Computed properties of Ga8AlInAs10 (P-4)

This crystal was derived from Ga4AlAs5 (I-4; itself made from GaAs by substitution) by replacing 50% of the Al by In in an ordered pattern.

The geometry is from PBEsol (GPAW, 550 eV cutoff) under symmetry constraints. Single-point runs followed with the hybrid HSE06@PBE (GPAW) and r2SCAN (VASP). Values from the machine-learned potential PET-OMat-S follow a separate relaxation.

Computing times, on virtual CPUs of a shared server
Method | k-points | One run
PBEsol (GPAW) | 4×3×3 | 4.3 min on 4 CPUs
r2SCAN (VASP) | 4×3×3 | not given
HSE06@PBE (GPAW) | 2×2×2 | 2.8 min on 4 CPUs
PET-OMat-S | n/a | under 1 s on 1 CPU
One run is the wall time to compute the 20-atom cell from scratch, at fixed geometry with those k-points, plus any analysis of its bands, orbitals and charges, which differs between methods.

Band gap (eV): PBEsol gives 0.44, HSE06@PBE gives 1.17, r2SCAN gives 0.93
Formation energy (eV/atom): PBEsol gives −0.306, PET-OMat-S gives −0.331
Volume per atom (Å³): PBEsol gives 23.48, PET-OMat-S gives 24.33
Bulk modulus (GPa): PET-OMat-S gives 58
Harmonic-mean electron mass (m_e): PBEsol gives 0.028
Harmonic-mean hole mass (m_e): PBEsol gives 0.07

In PBEsol the gap is direct in this ordered cell; the valence edge is mainly As p; the conduction edge is mainly As s and Ga s.

At 0 K, PET-OMat-S finds no imaginary vibration in a supercell of 40 atoms.

{"space_group": "P-4 (No. 81)", "abc_angstrom": [9.054, 9.054, 5.728], "angles": [90, 90, 90], "sites": [["In", "1b", 0, 0, 0.5], ["Al", "1c", 0.5, 0.5, 0], ["Ga", "4h", 0.695, 0.1012, 0.0005], ["Ga", "4h", 0.4014, 0.2014, 0.5014], ["As", "4h", 0.2092, 0.1048, 0.7635], ["As", "4h", 0.3016, 0.3999, 0.2509], ["As", "2g", 0.5, 0, 0.2564]]}

Al has 4 As at 2.47 Å; In has 4 As at 2.60 Å; Ga has 4 As at 2.46 to 2.47 Å.